Relaxed structures: TaCr4Al3

In TaCr4Al3, every Ta atom was replaced by Nb or Hf. Each began in the structure of TaCr4Al3, and the atoms and the lattice relaxed within its symmetry.

TaCr4Al3 (P4/mmm), spin-polarized, relaxed in rVV10 (our DFT code):
{"group": "P4/mmm", "cell": {"a": 3.095, "c": 11.987}, "sites": [["Al", "1b", 0, 0, 0.5], ["Al", "2g", 0, 0, 0.2499], ["Cr", "2h", 0.5, 0.5, 0.1273], ["Cr", "2h", 0.5, 0.5, 0.3757], ["Ta", "1a", 0, 0, 0]]}

TaCr4Al3 (P4/mmm), spin-polarized, relaxed in HSE06 (our DFT code):
{"group": "P4/mmm", "cell": {"a": 3.111, "c": 12.113}, "sites": [["Al", "1b", 0, 0, 0.5], ["Al", "2g", 0, 0, 0.246], ["Cr", "2h", 0.5, 0.5, 0.1257], ["Cr", "2h", 0.5, 0.5, 0.3755], ["Ta", "1a", 0, 0, 0]]}

NbCr4Al3 (P4/mmm), spin-polarized, relaxed in rVV10 (our DFT code):
{"group": "P4/mmm", "cell": {"a": 3.096, "c": 11.991}, "sites": [["Al", "1b", 0, 0, 0.5], ["Al", "2g", 0, 0, 0.2503], ["Cr", "2h", 0.5, 0.5, 0.1268], ["Cr", "2h", 0.5, 0.5, 0.3758], ["Nb", "1a", 0, 0, 0]]}

NbCr4Al3 (P4/mmm), spin-polarized, relaxed in r2SCAN (our DFT code):
{"group": "P4/mmm", "cell": {"a": 3.091, "c": 12.062}, "sites": [["Al", "1b", 0, 0, 0.5], ["Al", "2g", 0, 0, 0.2489], ["Cr", "2h", 0.5, 0.5, 0.1255], ["Cr", "2h", 0.5, 0.5, 0.3759], ["Nb", "1a", 0, 0, 0]]}

NbCr4Al3 (P4/mmm), spin-polarized, relaxed in HSE06 (our DFT code):
{"group": "P4/mmm", "cell": {"a": 3.124, "c": 12.116}, "sites": [["Al", "1b", 0, 0, 0.5], ["Al", "2g", 0, 0, 0.247], ["Cr", "2h", 0.5, 0.5, 0.1253], ["Cr", "2h", 0.5, 0.5, 0.376], ["Nb", "1a", 0, 0, 0]]}

HfCr4Al3 (P4/mmm), spin-polarized, relaxed in rVV10 (our DFT code):
{"group": "P4/mmm", "cell": {"a": 3.105, "c": 12.333}, "sites": [["Al", "1b", 0, 0, 0.5], ["Al", "2g", 0, 0, 0.2577], ["Cr", "2h", 0.5, 0.5, 0.1386], ["Cr", "2h", 0.5, 0.5, 0.3797], ["Hf", "1a", 0, 0, 0]]}

HfCr4Al3 (P4/mmm), spin-polarized, relaxed in r2SCAN (our DFT code):
{"group": "P4/mmm", "cell": {"a": 3.097, "c": 12.422}, "sites": [["Al", "1b", 0, 0, 0.5], ["Al", "2g", 0, 0, 0.257], ["Cr", "2h", 0.5, 0.5, 0.1383], ["Cr", "2h", 0.5, 0.5, 0.3799], ["Hf", "1a", 0, 0, 0]]}

HfCr4Al3 (P4/mmm), spin-polarized, relaxed in HSE06 (our DFT code) (doubtful):
{"group": "P4/mmm", "cell": {"a": 3.06, "c": 13.394}, "sites": [["Al", "1b", 0, 0, 0.5], ["Al", "2g", 0, 0, 0.2655], ["Cr", "2h", 0.5, 0.5, 0.1483], ["Cr", "2h", 0.5, 0.5, 0.3848], ["Hf", "1a", 0, 0, 0]]}

HfCr4Al3 (P4/mmm), held on the lattice of TaCr4Al3, spin-polarized, relaxed in PBEsol (VASP) (doubtful):
{"group": "P4/mmm", "cell": {"a": 3.056, "c": 11.872}, "sites": [["Al", "1b", 0, 0, 0.5], ["Al", "2g", 0, 0, 0.2565], ["Cr", "2h", 0.5, 0.5, 0.1367], ["Cr", "2h", 0.5, 0.5, 0.379], ["Hf", "1a", 0, 0, 0]]}

HfCr4Al3 (P4/mmm), held on the lattice of TaCr4Al3, spin-polarized, relaxed in rVV10 (our DFT code):
{"group": "P4/mmm", "cell": {"a": 3.095, "c": 11.986}, "sites": [["Al", "1b", 0, 0, 0.5], ["Al", "2g", 0, 0, 0.2577], ["Cr", "2h", 0.5, 0.5, 0.1389], ["Cr", "2h", 0.5, 0.5, 0.3796], ["Hf", "1a", 0, 0, 0]]}

HfCr4Al3 (P4/mmm), held on the lattice of TaCr4Al3, spin-polarized, relaxed in r2SCAN (our DFT code):
{"group": "P4/mmm", "cell": {"a": 3.086, "c": 12.055}, "sites": [["Al", "1b", 0, 0, 0.5], ["Al", "2g", 0, 0, 0.257], ["Cr", "2h", 0.5, 0.5, 0.138], ["Cr", "2h", 0.5, 0.5, 0.3798], ["Hf", "1a", 0, 0, 0]]}

HfCr4Al3 (P4/mmm), held on the lattice of TaCr4Al3, spin-polarized, relaxed in HSE06 (our DFT code):
{"group": "P4/mmm", "cell": {"a": 3.111, "c": 12.114}, "sites": [["Al", "1b", 0, 0, 0.5], ["Al", "2g", 0, 0, 0.2552], ["Cr", "2h", 0.5, 0.5, 0.1388], ["Cr", "2h", 0.5, 0.5, 0.3801], ["Hf", "1a", 0, 0, 0]]}
